Relaxed structures: La2RhNi3Si4

One point defect at a time was put into La2RhNi3Si4: Si vacancy (site 1 of 3); La interstitial; O interstitial. The perfect cell has 30 atoms. Its lattice was held, and the atoms relaxed.

La2RhNi3Si4 (P-4m2), relaxed in r2SCAN:
{"group": "P-4m2", "cell": {"a": 4.076, "c": 9.863}, "sites": [["La", "2g", 0, 0.5, 0.7409], ["Ni", "1a", 0, 0, 0], ["Ni", "2g", 0, 0.5, 0.3801], ["Rh", "1b", 0.5, 0.5, 0], ["Si", "1c", 0.5, 0.5, 0.5], ["Si", "1d", 0, 0, 0.5], ["Si", "2g", 0, 0.5, 0.1287]]}

La2RhNi3Si4 (P-4m2), relaxed in PBEsol:
{"group": "P-4m2", "cell": {"a": 4.047, "c": 9.761}, "sites": [["La", "2g", 0, 0.5, 0.7415], ["Ni", "1a", 0, 0, 0], ["Ni", "2g", 0, 0.5, 0.3789], ["Rh", "1b", 0.5, 0.5, 0], ["Si", "1c", 0.5, 0.5, 0.5], ["Si", "1d", 0, 0, 0.5], ["Si", "2g", 0, 0.5, 0.131]]}

La2RhNi3Si4 (P-4m2), relaxed in r2SCAN+rVV10:
{"group": "P-4m2", "cell": {"a": 4.063, "c": 9.832}, "sites": [["La", "2g", 0, 0.5, 0.7412], ["Ni", "1a", 0, 0, 0], ["Ni", "2g", 0, 0.5, 0.3797], ["Rh", "1b", 0.5, 0.5, 0], ["Si", "1c", 0.5, 0.5, 0.5], ["Si", "1d", 0, 0, 0.5], ["Si", "2g", 0, 0.5, 0.1294]]}

A neutral Si vacancy (site 1 of 3) in La2RhNi3Si4 (P-4m2), 30-atom cell, relaxed in r2SCAN:
{"group": "C222", "cell": {"a": 5.765, "b": 17.294, "c": 9.863}, "sites": [["La", "4k", 0.25, 0.25, 0.7462], ["La", "8l", 0.2456, 0.4183, 0.2673], ["Ni", "2a", 0, 0, 0], ["Ni", "4g", 0, 0.3345, 0], ["Ni", "4k", 0.25, 0.25, 0.3737], ["Ni", "8l", 0.2443, 0.0868, 0.618], ["Rh", "2b", 0, 0.5, 0], ["Rh", "4g", 0, 0.1648, 0], ["Si", "2d", 0, 0, 0.5], ["Si", "4h", 0, 0.1733, 0.5], ["Si", "4h", 0, 0.3307, 0.5], ["Si", "4k", 0.25, 0.25, 0.1266], ["Si", "8l", 0.2499, 0.0821, 0.8699]]}

A neutral Si vacancy (site 1 of 3) in La2RhNi3Si4 (P-4m2), 30-atom cell, relaxed in PBEsol:
{"group": "C222", "cell": {"a": 5.723, "b": 17.17, "c": 9.761}, "sites": [["La", "4k", 0.25, 0.25, 0.7454], ["La", "8l", 0.246, 0.4183, 0.2661], ["Ni", "2a", 0, 0, 0], ["Ni", "4g", 0, 0.3345, 0], ["Ni", "4k", 0.25, 0.25, 0.3739], ["Ni", "8l", 0.2478, 0.0854, 0.6188], ["Rh", "2b", 0, 0.5, 0], ["Rh", "4g", 0, 0.165, 0], ["Si", "2d", 0, 0, 0.5], ["Si", "4h", 0, 0.1716, 0.5], ["Si", "4h", 0, 0.3314, 0.5], ["Si", "4k", 0.25, 0.25, 0.1287], ["Si", "8l", 0.2497, 0.0822, 0.8678]]}

A neutral Si vacancy (site 1 of 3) in La2RhNi3Si4 (P-4m2), 30-atom cell, relaxed in r2SCAN+rVV10:
{"group": "C222", "cell": {"a": 5.747, "b": 17.24, "c": 9.832}, "sites": [["La", "4k", 0.25, 0.25, 0.746], ["La", "8l", 0.2456, 0.4183, 0.2669], ["Ni", "2a", 0, 0, 0], ["Ni", "4g", 0, 0.3345, 0], ["Ni", "4k", 0.25, 0.25, 0.3737], ["Ni", "8l", 0.2457, 0.0863, 0.618], ["Rh", "2b", 0, 0.5, 0], ["Rh", "4g", 0, 0.1648, 0], ["Si", "2d", 0, 0, 0.5], ["Si", "4h", 0, 0.1729, 0.5], ["Si", "4h", 0, 0.3308, 0.5], ["Si", "4k", 0.25, 0.25, 0.1273], ["Si", "8l", 0.2498, 0.0822, 0.8692]]}

A neutral La interstitial in La2RhNi3Si4 (P-4m2), 30-atom cell, relaxed in r2SCAN (doubtful: the result may have an error that comes from the set-up or the analysis):
31
Lattice="4.0762 4.0762 0 -8.1524 4.0762 0 0 0 9.8625" pbc="T T T"
Rh -1.941 2.052 -0.001
Rh -5.921 6.061 0.019
Ni -3.968 4.098 0.056
Rh -2.164 6.307 0.11
Si 1.111 4.02 0.174
Si -2.12 4.029 1.445
Si -5.963 4.157 1.403
La 3.161 4.23 1.891
La -4.024 2.022 2.561
La 0.318 2.508 2.745
La -3.847 5.89 2.785
Ni -6.07 4.094 3.763
Ni -1.991 4.128 3.849
Ni 2.124 4.11 4.217
Si -1.917 2.168 4.996
Si -4.084 4.029 5.009
Si -7.945 4.18 5.021
Si -5.961 6.021 5.046
Si -1.875 6.207 5.026
Si -0.041 4.221 5.09
Ni -3.944 6.147 6.141
Ni -3.979 2.098 6.214
Ni 0.151 2.162 6.152
La -2.077 4.125 7.272
La 2.181 4.184 7.281
La -6.031 4.12 7.411
Si 0.111 2.247 8.571
Si -4.007 6.141 8.56
Si -4.049 2.106 8.674
Ni -0.852 4.271 9.536
Ni -7.949 4.23 9.609

A neutral La interstitial in La2RhNi3Si4 (P-4m2), 30-atom cell, relaxed in PBEsol (doubtful: the result may have an error that comes from the set-up or the analysis):
31
Lattice="4.0471 4.0471 0 -8.0942 4.0471 0 0 0 9.7609" pbc="T T T"
Rh -1.922 2.038 0.007
Rh -5.867 6.017 0.024
Ni -3.934 4.076 0.054
Rh -2.155 6.269 0.117
Si 1.092 3.991 0.198
Si -2.095 4.011 1.445
Si -5.917 4.131 1.41
La 3.146 4.189 1.87
La -3.987 2.005 2.531
La 0.308 2.472 2.712
La -3.824 5.856 2.761
Ni -6.031 4.066 3.731
Ni -1.971 4.098 3.806
Ni 2.106 4.08 4.141
Si -1.908 2.14 4.945
Si -4.047 4.001 4.958
Si -7.907 4.144 4.978
Si -0.024 4.187 5.04
Si -5.922 5.994 4.999
Si -1.861 6.157 4.975
Ni 0.144 2.142 6.098
Ni -3.915 6.101 6.081
Ni -3.947 2.082 6.167
La -2.06 4.091 7.19
La 2.161 4.155 7.221
La -5.99 4.094 7.326
Si -3.974 6.091 8.439
Si 0.117 2.23 8.465
Si -4.025 2.106 8.574
Ni -0.859 4.246 9.415
Ni -7.895 4.201 9.498

A neutral La interstitial in La2RhNi3Si4 (P-4m2), 30-atom cell, relaxed in r2SCAN+rVV10 (doubtful: the result may have an error that comes from the set-up or the analysis):
31
Lattice="4.0635 4.0635 0 -8.127 4.0635 0 0 0 9.8321" pbc="T T T"
Rh -1.933 2.046 0.001
Rh -5.898 6.044 0.021
Ni -3.953 4.086 0.055
Rh -2.158 6.289 0.112
Si 1.101 4.009 0.176
Si -2.11 4.017 1.445
Si -5.946 4.146 1.404
La 3.14 4.218 1.893
La -4.01 2.014 2.55
La 0.319 2.497 2.731
La -3.835 5.877 2.773
Ni -6.051 4.081 3.749
Ni -1.984 4.115 3.833
Ni 2.117 4.095 4.201
Si -1.91 2.16 4.979
Si -4.069 4.018 4.992
Si -7.92 4.166 5.008
Si -5.941 6.002 5.032
Si -1.868 6.186 5.01
Si -0.039 4.206 5.074
Ni 0.151 2.154 6.137
Ni -3.93 6.127 6.124
Ni -3.965 2.092 6.2
La -2.07 4.111 7.248
La 2.175 4.171 7.261
La -6.011 4.107 7.389
Si 0.113 2.238 8.54
Si -3.993 6.122 8.525
Si -4.036 2.1 8.643
Ni -0.857 4.258 9.499
Ni -7.929 4.217 9.587

A neutral O interstitial in La2RhNi3Si4 (P-4m2), 30-atom cell, relaxed in r2SCAN:
31
Lattice="4.0762 4.0762 0 -8.1524 4.0762 0 0 0 9.8625" pbc="T T T"
Si -6.12 4.083 0.678
Si -2 4.028 1.305
Si 2.005 4.125 1.297
O -5.874 4.25 2.309
La 0.093 1.938 2.509
La -4.184 2.133 2.516
La -4.119 6.074 2.52
Ni -2.042 4.064 3.692
Ni 2.027 4.072 3.689
Ni -6.122 4.067 4.173
Si -2.046 2.028 4.858
Si -0.005 4.068 4.858
Si 2.027 2.16 5.008
Si -3.951 4.072 5.009
Si 3.959 4.057 4.982
Si -2.064 5.995 4.989
Ni -0.04 2.051 6.083
Ni -4.093 6.105 6.137
Ni 0.013 6.08 6.082
La -1.992 4.029 7.278
La -6.123 4.068 7.25
La 1.989 4.115 7.286
Si -4.075 6.119 8.5
Si -0.043 2.03 8.558
Si 0.009 6.098 8.556
Rh 2.023 2.157 9.728
Ni -3.963 4.07 9.711
Ni -0.009 4.071 9.845
Ni 3.977 4.064 9.778
Rh -2.045 6.011 9.776
Rh -2.053 2.04 9.854

A neutral O interstitial in La2RhNi3Si4 (P-4m2), 30-atom cell, relaxed in PBEsol:
31
Lattice="4.0471 4.0471 0 -8.0942 4.0471 0 0 0 9.7609" pbc="T T T"
Si -6.08 4.054 0.652
Si -1.977 3.991 1.316
Si 1.98 4.103 1.307
O -5.815 4.25 2.284
La 0.1 1.918 2.48
La -4.157 2.123 2.489
La -4.085 6.036 2.482
Ni -2.024 4.033 3.658
Ni 2.012 4.04 3.652
Ni -6.081 4.034 4.108
Si -2.031 2.011 4.81
Si -0.004 4.038 4.812
Si 3.941 4.029 4.934
Si -2.047 5.962 4.941
Si 2.012 2.131 4.96
Si -3.936 4.041 4.961
Ni -0.04 2.035 6.034
Ni 0.012 6.035 6.032
Ni -4.064 6.06 6.079
La -6.079 4.039 7.19
La -1.983 4 7.203
La 1.976 4.081 7.211
Si -0.046 2.016 8.443
Si 0.008 6.049 8.441
Si -4.044 6.076 8.404
Rh 2.003 2.158 9.626
Ni -3.924 4.034 9.614
Rh -2.041 2.025 9.75
Ni -0.01 4.04 9.743
Ni 3.934 4.042 9.678
Rh -2.028 5.952 9.68

A neutral O interstitial in La2RhNi3Si4 (P-4m2), 30-atom cell, relaxed in r2SCAN+rVV10:
31
Lattice="4.0635 4.0635 0 -8.127 4.0635 0 0 0 9.8321" pbc="T T T"
Si -6.102 4.07 0.676
Si -1.993 4.014 1.307
Si 1.997 4.114 1.299
O -5.862 4.239 2.306
La 0.097 1.929 2.499
La -4.172 2.128 2.506
La -4.102 6.06 2.508
Ni -2.034 4.051 3.678
Ni 2.021 4.059 3.675
Ni -6.104 4.054 4.16
Si -2.039 2.022 4.842
Si -0.005 4.055 4.843
Si 2.022 2.153 4.992
Si 3.947 4.044 4.968
Si -3.939 4.06 4.993
Si -2.057 5.976 4.974
Ni -0.039 2.044 6.068
Ni -4.08 6.085 6.12
Ni 0.013 6.061 6.067
La -6.103 4.056 7.232
La -1.986 4.016 7.258
La 1.982 4.102 7.265
Si -0.042 2.023 8.525
Si -4.061 6.1 8.469
Si 0.008 6.08 8.522
Rh 2.017 2.152 9.699
Ni -3.951 4.058 9.683
Ni 3.962 4.052 9.747
Rh -2.038 5.989 9.747
Rh -2.047 2.033 9.822
Ni -0.009 4.058 9.814
